Monoclinic LiCr3O2F6 from first principles

The starting structure is that of LiFe3O2F6 (P21/c), with Fe replaced by Cr.

VASP relaxed the atoms and the lattice in PBE+U, with PBE PAW potentials (Li_sv, O, F, Cr_pv), a 520 eV cutoff, Gaussian smearing of 0.05 eV, U = 3.7 eV on Cr d and 4×5×2 k-points along the computed cell's own vectors. r2SCAN was run once at that geometry, with no U, from the same starting spins. Its potential for Cr has the 3p shell in the core. The spins are collinear and spin–orbit coupling is left out, so no moment has an orbital part. An atom's moment is the part within a sphere round it, so the atoms' moments needn't add up to the cell's. In a test, such moments on V to Ni lay typically 0.2 to 0.4 μB from measured ordered moments. In a test, a search of spin orders like the one below ended with antiparallel spins for three in four known antiferromagnets, and with parallel ones for seven in eight ferromagnets.

Computing times, on virtual CPUs of a shared Intel Xeon server
Method | k-points | Work | Runs | Total CPU time
PBE+U (VASP) | 4×5×2 | 1 cell of 24 atoms, relaxed | 6 | 3.9 h
r2SCAN (VASP) | 4×5×2 | 1 cell of 24 atoms, fixed geometry | 1 | 91 min
A total includes any relaxation, mostly from another method's geometry, and further runs for band edges, spin states, other properties or references, whose cells and meshes can differ.

The PBE+U formation energy is against the pure elements, each relaxed by the same method but with no U on Cr. It includes the fitted corrections of Wang et al. (2021) that the Materials Project uses: −0.687 eV for each O, −0.462 eV for each F and −1.999 eV for each Cr. In a test on known compounds, such values lay typically 0.05 eV per atom from measured enthalpies, and over 0.18 in one case of ten. It doesn't show whether the crystal is stable against other compounds.

The crystal is monoclinic (P21/c). Its 24-atom cell in POSCAR format:
LiCr3O2F6
1.0
5.5531 0 -0.0394
0 4.6438 0
-1.078 0 10.2303
Li O F Cr
2 4 12 6
Direct
0 0.5 0.5
0 0 0
0.52 0.1898 0.672
0.48 0.6898 0.828
0.52 0.3102 0.172
0.48 0.8102 0.328
0.7199 0.6917 0.5768
0.2269 0.8066 0.5746
0.0194 0.2921 0.6793
0.9806 0.7921 0.8207
0.7731 0.3066 0.9254
0.2801 0.1917 0.9232
0.7199 0.8083 0.0768
0.2269 0.6934 0.0746
0.0194 0.2079 0.1793
0.9806 0.7079 0.3207
0.7731 0.1934 0.4254
0.2801 0.3083 0.4232
0.5 0 0.5
0.7327 0.4902 0.748
0.2673 0.9902 0.752
0.5 0.5 0
0.7327 0.0098 0.248
0.2673 0.5098 0.252

Spin moments in μB, in the same order of atoms:
PBE+U: 0.00 0.00 −0.02 −0.02 −0.02 −0.02 0.00 0.00 0.00 0.00 0.00 0.00 0.00 0.00 0.00 0.00 0.00 0.00 −2.88 2.92 2.92 −2.88 2.92 2.92
r2SCAN: 0.00 0.00 −0.01 −0.01 −0.01 −0.01 0.00 0.00 0.01 0.01 0.00 0.00 0.00 0.00 0.01 0.01 0.00 0.00 −2.81 2.86 2.86 −2.81 2.86 2.86

Net spin moment of the 24-atom cell: PBE+U gives 6.00 μB, r2SCAN gives 6.00 μB
Formation energy: PBE+U gives −2.875 eV/atom
Volume: PBE+U gives 10.98 Å³ per atom

In PBE+U the state given has antiparallel spins that don't cancel, and a gap at the computed k-points. Its spins started with sizes of 4 μB on Cr. The crystal was first relaxed from a start with parallel spins, and two other patterns of signs were then tried at that geometry. The lower lay 1 meV per atom of Cr below the first state, so it was relaxed in its turn and is the one given. The first had parallel spins, with a net moment of 18.00 μB for this cell. So small a difference leaves the true order open. The relaxation kept the symmetry of the atoms and their starting spins. Any distortions of under 0.02 Å were then averaged out.